Relaxed structures: SnSiO4

Films of SnSiO4 with (110) faces were cut to different thicknesses. Each has the bulk's composition, and bare surfaces. Indices refer to the conventional cell of the ordered crystal (C2221). On the tetragonal axes of the simpler crystal in which Si and Sn aren't told apart, (110) is of the type {100}. The in-plane lattice was held at the bulk's, and all atoms relaxed.

SnSiO4 (C2221), relaxed in r2SCAN+D3(BJ):
{"group": "C222_1", "cell": {"a": 7.018, "b": 7.038, "c": 7.343}, "sites": [["O", "8c", 0.0107, 0.2128, 0.9371], ["O", "8c", 0.1901, 0.466, 0.727], ["Si", "4b", 0, 0.3362, 0.75], ["Sn", "4a", 0.1735, 0, 0]]}

The (110) surface of SnSiO4 (C2221), 5.1 Å film, relaxed in r2SCAN:
12
Lattice="5.1036 0 0 0 7.4161 0 0 0 16.2408" pbc="T T F"
O 1.382 4.169 6.658
O 1.048 6.999 6.714
Si 1.776 5.644 7.267
O 3.37 5.802 7.364
O 4.244 1.783 7.543
Sn 4.68 7.122 8.032
Sn 0.407 3.414 8.209
O 0.843 5.491 8.698
O 1.717 2.094 8.877
Si 3.311 1.936 8.974
O 4.038 3.291 9.527
O 3.705 0.461 9.582

The (110) surface of SnSiO4 (C2221), 5.1 Å film, relaxed in r2SCAN+D3(BJ):
12
Lattice="4.9706 0 0 0 7.3432 0 0 0 16.2408" pbc="T T F"
O 1.394 4.128 6.684
O 1.206 6.966 6.79
Si 1.86 5.565 7.327
O 3.466 5.662 7.407
O 4.033 1.766 7.488
Sn 4.674 7.121 8.065
Sn 0.28 3.45 8.176
O 1.489 1.99 8.833
O 0.921 5.438 8.753
Si 3.094 1.894 8.914
O 3.748 3.294 9.451
O 3.56 0.456 9.557

The (110) surface of SnSiO4 (C2221), 10.2 Å film, relaxed in r2SCAN:
24
Lattice="5.1036 0 0 0 7.4161 0 0 0 21.3469" pbc="T T F"
O 0.987 6.748 6.759
O 1.417 4.03 7.548
Si 1.769 5.614 7.626
O 3.772 1.449 7.715
O 3.348 5.792 7.729
Sn 4.669 7.161 8.082
O 0.9 5.891 9.103
Si 3.278 1.905 9.205
Sn 0.747 3.761 9.411
O 1.695 1.997 9.511
O 3.968 3.312 9.606
O 3.94 0.545 9.987
O 1.13 4.253 11.36
O 1.102 7.02 11.741
O 3.376 5.705 11.836
Sn 4.323 0.053 11.936
Si 1.792 5.613 12.142
O 4.17 2.183 12.244
Sn 0.401 3.453 13.265
O 1.723 2.084 13.618
O 1.299 5.157 13.632
Si 3.301 1.906 13.721
O 3.654 0.322 13.799
O 4.084 3.04 14.588

The (110) surface of SnSiO4 (C2221), 10.2 Å film, relaxed in r2SCAN+D3(BJ):
24
Lattice="4.9706 0 0 0 7.3432 0 0 0 21.3469" pbc="T T F"
O 1.563 6.809 6.968
O 1.76 4.048 7.576
O 3.987 1.406 7.749
Si 2.267 5.585 7.785
O 3.858 5.684 7.921
Sn 0.115 7.205 8.266
Si 3.304 1.815 9.174
O 1.68 1.862 9.321
Sn 0.826 3.743 9.312
O 1.375 5.831 9.25
O 3.92 3.258 9.597
O 3.935 0.485 10.027
O 1.003 4.157 11.32
O 1.018 6.929 11.75
Sn 4.112 0.071 12.035
O 3.259 5.534 12.026
O 3.563 2.159 12.096
Si 1.634 5.487 12.173
Sn 4.824 3.533 13.08
O 1.08 2.012 13.425
Si 2.672 1.914 13.562
O 0.951 5.078 13.598
O 3.178 0.376 13.771
O 3.375 3.137 14.379

The (110) surface of SnSiO4 (C2221), 15.3 Å film, relaxed in r2SCAN:
36
Lattice="5.1036 0 0 0 7.4161 0 0 0 26.4529" pbc="T T F"
O 0.945 6.713 6.622
O 3.755 1.51 7.609
O 1.393 4.048 7.562
Si 1.717 5.637 7.577
O 3.294 5.839 7.663
Sn 4.637 7.204 7.921
O 0.834 5.985 9.018
Si 3.246 1.943 9.104
O 1.668 1.994 9.41
Sn 0.744 3.788 9.434
O 3.961 3.297 9.608
O 3.917 0.564 9.857
O 1.151 4.237 11.3
Sn 4.231 7.363 11.715
O 1.002 6.933 11.836
O 3.284 5.701 11.952
Si 1.684 5.484 12.166
O 3.681 1.483 12.715
O 1.373 5.191 13.738
Si 3.37 1.776 14.287
O 1.77 1.993 14.501
O 4.052 3.225 14.617
Sn 0.823 3.655 14.738
O 3.902 0.528 15.153
O 1.137 4.272 16.596
O 1.093 7.005 16.844
Sn 4.31 0.08 17.019
O 3.386 5.702 17.043
Si 1.807 5.651 17.349
O 4.219 2.277 17.435
Sn 0.416 3.496 18.532
O 1.76 2.131 18.79
O 1.299 5.218 18.844
O 3.661 0.34 18.891
Si 3.337 1.929 18.876
O 4.109 3.005 19.831

The (110) surface of SnSiO4 (C2221), 15.3 Å film, relaxed in r2SCAN+D3(BJ):
36
Lattice="4.9706 0 0 0 7.3432 0 0 0 26.4529" pbc="T T F"
O 1.292 6.736 6.726
O 3.817 1.505 7.615
O 1.575 4.031 7.588
Si 2.002 5.595 7.657
O 3.585 5.745 7.757
Sn 4.841 7.223 8.007
Si 3.217 1.907 9.079
O 1.12 5.945 9.1
O 1.618 1.905 9.313
Sn 0.787 3.776 9.41
O 3.864 3.288 9.612
O 3.903 0.564 9.875
O 1.176 4.134 11.304
Sn 4.176 7.289 11.737
O 1.086 6.862 11.818
O 3.317 5.579 11.986
Si 1.71 5.387 12.162
O 3.58 1.468 12.724
O 1.342 5.139 13.729
Si 3.212 1.716 14.291
O 1.604 1.907 14.467
O 3.836 3.191 14.635
Sn 0.746 3.618 14.715
O 3.746 0.462 15.149
O 1.019 4.235 16.578
O 1.058 6.96 16.841
Sn 4.135 0.104 17.043
O 3.304 5.577 17.14
O 3.802 2.274 17.352
Si 1.705 5.578 17.374
Sn 0.081 3.552 18.446
O 1.337 2.074 18.695
Si 2.92 1.924 18.796
O 1.105 5.176 18.838
O 3.347 0.359 18.865
O 3.63 3.064 19.727
